Relaxed structures: ScTi2N2

Films of ScTi2N2 were cut with (010) or (100) faces. Each has the bulk's composition, and bare surfaces. Indices refer to the conventional cell of the ordered crystal (Immm). The in-plane lattice was held at the bulk's, and all atoms relaxed.

ScTi2N2 (Immm), relaxed in PBEsol (Quantum ESPRESSO):
{"group": "Immm", "cell": {"a": 3.091, "b": 4.107, "c": 9.512}, "sites": [["N", "4j", 0, 0.5, 0.3324], ["Sc", "2a", 0, 0, 0], ["Ti", "4i", 0, 0, 0.3105]]}

The (010) surface of ScTi2N2 (Immm), 10.3 Å film, relaxed in r2SCAN (VASP):
25
Lattice="9.6227 0 0 0 3.1191 0 0 0 21.2167" pbc="T T F"
N 3.144 0 6.405
N 6.479 0 6.405
Ti 1.863 1.56 6.558
Sc 4.811 1.56 6.612
Ti 7.76 1.56 6.558
N 1.628 1.56 8.531
N 7.995 1.56 8.531
Sc 0 0 8.571
Ti 3.014 0 8.566
Ti 6.608 0 8.566
N 3.199 0 10.608
N 6.424 0 10.608
Ti 1.815 1.56 10.608
Sc 4.811 1.56 10.608
Ti 7.808 1.56 10.608
Sc 0 0 12.646
Ti 3.014 0 12.65
Ti 6.608 0 12.65
N 1.628 1.56 12.685
N 7.995 1.56 12.685
Sc 4.811 1.56 14.605
Ti 1.863 1.56 14.659
Ti 7.76 1.56 14.659
N 3.144 0 14.811
N 6.479 0 14.811

The (010) surface of ScTi2N2 (Immm), 10.3 Å film, relaxed in PBEsol (Quantum ESPRESSO):
25
Lattice="9.5111 0 0 0 3.0915 0 0 0 21.2167" pbc="T T F"
N 3.118 0 6.432
N 6.393 0 6.432
Ti 1.836 1.546 6.581
Sc 4.756 1.546 6.615
Ti 7.675 1.546 6.581
N 1.607 1.546 8.544
N 7.904 1.546 8.544
Sc 0 0 8.574
Ti 2.975 0 8.577
Ti 6.536 0 8.577
N 3.165 0 10.608
N 6.346 0 10.608
Ti 1.797 1.546 10.608
Sc 4.756 1.546 10.608
Ti 7.714 1.546 10.608
Sc 0 0 12.643
Ti 2.975 0 12.639
Ti 6.536 0 12.639
N 1.607 1.546 12.673
N 7.904 1.546 12.673
Ti 1.836 1.546 14.635
Sc 4.756 1.546 14.602
Ti 7.675 1.546 14.635
N 3.118 0 14.784
N 6.393 0 14.784

The (100) surface of ScTi2N2 (Immm), 9.3 Å film, relaxed in r2SCAN (VASP):
30
Lattice="9.6227 0 0 0 4.1307 0 0 0 20.7368" pbc="T T F"
Ti 1.837 2.065 6.546
Sc 4.811 2.065 6.512
Ti 7.786 2.065 6.546
N 1.715 0 6.559
N 7.908 0 6.559
Sc 0 0 7.945
Ti 3.021 0 8.023
Ti 6.602 0 8.023
N 3.238 2.065 8.022
N 6.385 2.065 8.022
N 1.621 0 9.587
N 8.001 0 9.587
Ti 1.844 2.065 9.568
Sc 4.811 2.065 9.621
Ti 7.779 2.065 9.568
Sc 0 0 11.116
Ti 2.968 0 11.169
Ti 6.655 0 11.169
N 3.19 2.065 11.15
N 6.433 2.065 11.15
N 1.574 0 12.715
N 8.049 0 12.715
Ti 1.79 2.065 12.714
Ti 7.832 2.065 12.714
Sc 4.811 2.065 12.791
Sc 0 0 14.225
Ti 2.974 0 14.191
Ti 6.648 0 14.191
N 3.096 2.065 14.177
N 6.526 2.065 14.177

The (100) surface of ScTi2N2 (Immm), 9.3 Å film, relaxed in PBEsol (Quantum ESPRESSO):
30
Lattice="9.5111 0 0 0 4.1065 0 0 0 20.7368" pbc="T T F"
N 1.672 0 6.562
N 7.839 0 6.562
Ti 1.759 2.053 6.615
Sc 4.756 2.053 6.602
Ti 7.752 2.053 6.615
Sc 0 0 7.988
Ti 2.967 0 8.035
Ti 6.544 0 8.035
N 3.207 2.053 8.049
N 6.305 2.053 8.049
N 1.597 0 9.598
N 7.915 0 9.598
Ti 1.826 2.053 9.567
Sc 4.756 2.053 9.621
Ti 7.685 2.053 9.567
Sc 0 0 11.115
N 3.159 2.053 11.139
N 6.352 2.053 11.139
Ti 2.929 0 11.17
Ti 6.582 0 11.17
N 1.549 0 12.688
N 7.962 0 12.688
Ti 1.788 2.053 12.702
Sc 4.756 2.053 12.749
Ti 7.723 2.053 12.702
Sc 0 0 14.135
Ti 2.996 0 14.122
Ti 6.515 0 14.122
N 3.083 2.053 14.175
N 6.428 2.053 14.175
